Relaxed structures: LaAg2Si2

In LaAg2Si2, a fraction x of the Ag atoms was replaced by Au. Every composition used one cell of 10 atoms with 4 of these sites, and the atoms and the lattice relaxed.

LaAg2Si2 (Fmmm), relaxed in MS0 (VASP):
{"group": "Fmmm", "cell": {"a": 6.055, "b": 6.079, "c": 10.513}, "sites": [["Ag", "8f", 0.25, 0.25, 0.25], ["La", "4a", 0, 0, 0], ["Si", "8i", 0, 0, 0.3887]]}

LaAg2Si2 (Fmmm), relaxed in r2SCAN+SOC (our DFT code):
{"group": "Fmmm", "cell": {"a": 6.082, "b": 6.104, "c": 10.646}, "sites": [["Ag", "8f", 0.25, 0.25, 0.25], ["La", "4a", 0, 0, 0], ["Si", "8i", 0, 0, 0.39]]}

LaAg2Si2 (Fmmm), relaxed in HSE06 (our DFT code):
{"group": "Fmmm", "cell": {"a": 6.069, "b": 6.09, "c": 10.692}, "sites": [["Ag", "8f", 0.25, 0.25, 0.25], ["La", "4a", 0, 0, 0], ["Si", "8i", 0, 0, 0.3908]]}

LaAg2Si2 (Fmmm), relaxed in BLYP (SIESTA):
{"group": "Fmmm", "cell": {"a": 6.264, "b": 6.276, "c": 10.866}, "sites": [["Ag", "8f", 0.25, 0.25, 0.25], ["La", "4a", 0, 0, 0], ["Si", "8i", 0, 0, 0.39]]}

La2Ag3AuSi4 (C222), relaxed in PBEsol (our DFT code):
{"group": "C222", "cell": {"a": 6.048, "b": 10.455, "c": 6.026}, "sites": [["Ag", "2a", 0, 0, 0], ["Ag", "2c", 0, 0.5, 0.5], ["Ag", "2d", 0, 0, 0.5], ["Au", "2b", 0, 0.5, 0], ["La", "4k", 0.25, 0.25, 0.7501], ["Si", "8l", 0.2493, 0.3621, 0.2479]]}

LaAgAuSi2 (F222), relaxed in r2SCAN (our DFT code):
{"group": "F222", "cell": {"a": 6.107, "b": 6.133, "c": 10.467}, "sites": [["Ag", "4d", 0.25, 0.25, 0.75], ["Au", "4c", 0.25, 0.25, 0.25], ["La", "4a", 0, 0, 0], ["Si", "8g", 0, 0, 0.3878]]}

LaAgAuSi2 (F222), relaxed in PBEsol (our DFT code):
{"group": "F222", "cell": {"a": 6.038, "b": 6.061, "c": 10.391}, "sites": [["Ag", "4d", 0.25, 0.25, 0.75], ["Au", "4c", 0.25, 0.25, 0.25], ["La", "4a", 0, 0, 0], ["Si", "8g", 0, 0, 0.3871]]}

LaAgAuSi2 (F222), relaxed in MS0 (VASP):
{"group": "F222", "cell": {"a": 6.081, "b": 6.105, "c": 10.312}, "sites": [["Ag", "4d", 0.25, 0.25, 0.75], ["Au", "4c", 0.25, 0.25, 0.25], ["La", "4a", 0, 0, 0], ["Si", "8g", 0, 0, 0.3862]]}

LaAgAuSi2 (F222), relaxed in r2SCAN+SOC (our DFT code):
{"group": "F222", "cell": {"a": 6.107, "b": 6.131, "c": 10.434}, "sites": [["Ag", "4d", 0.25, 0.25, 0.75], ["Au", "4c", 0.25, 0.25, 0.25], ["La", "4a", 0, 0, 0], ["Si", "8g", 0, 0, 0.3873]]}

LaAgAuSi2 (F222), relaxed in HSE06 (our DFT code):
{"group": "F222", "cell": {"a": 6.084, "b": 6.112, "c": 10.503}, "sites": [["Ag", "4d", 0.25, 0.25, 0.75], ["Au", "4c", 0.25, 0.25, 0.25], ["La", "4a", 0, 0, 0], ["Si", "8g", 0, 0, 0.3884]]}

LaAgAuSi2 (F222), relaxed in BLYP (SIESTA):
{"group": "F222", "cell": {"a": 6.312, "b": 6.318, "c": 10.615}, "sites": [["Ag", "4d", 0.25, 0.25, 0.75], ["Au", "4c", 0.25, 0.25, 0.25], ["La", "4a", 0, 0, 0], ["Si", "8g", 0, 0, 0.3873]]}

La2AgAu3Si4 (C222), relaxed in PBEsol (our DFT code):
{"group": "C222", "cell": {"a": 6.095, "b": 10.29, "c": 6.072}, "sites": [["Ag", "2c", 0, 0.5, 0.5], ["Au", "2a", 0, 0, 0], ["Au", "2b", 0, 0.5, 0], ["Au", "2d", 0, 0, 0.5], ["La", "4k", 0.25, 0.25, 0.7504], ["Si", "8l", 0.2492, 0.1358, 0.248]]}

LaAu2Si2 (Fmmm), relaxed in r2SCAN (our DFT code):
{"group": "Fmmm", "cell": {"a": 6.185, "b": 6.192, "c": 10.231}, "sites": [["Au", "8f", 0.25, 0.25, 0.25], ["La", "4a", 0, 0, 0], ["Si", "8i", 0, 0, 0.3845]]}

LaAu2Si2 (Fmmm), relaxed in PBEsol (our DFT code):
{"group": "Fmmm", "cell": {"a": 6.108, "b": 6.12, "c": 10.201}, "sites": [["Au", "8f", 0.25, 0.25, 0.25], ["La", "4a", 0, 0, 0], ["Si", "8i", 0, 0, 0.3845]]}

LaAu2Si2 (Fmmm), relaxed in MS0 (VASP):
{"group": "Fmmm", "cell": {"a": 6.156, "b": 6.159, "c": 10.073}, "sites": [["Au", "8f", 0.25, 0.25, 0.25], ["La", "4a", 0, 0, 0], ["Si", "8i", 0, 0, 0.3828]]}

LaAu2Si2 (Fmmm), relaxed in r2SCAN+SOC (our DFT code):
{"group": "Fmmm", "cell": {"a": 6.18, "b": 6.189, "c": 10.187}, "sites": [["Au", "8f", 0.25, 0.25, 0.25], ["La", "4a", 0, 0, 0], ["Si", "8i", 0, 0, 0.3838]]}
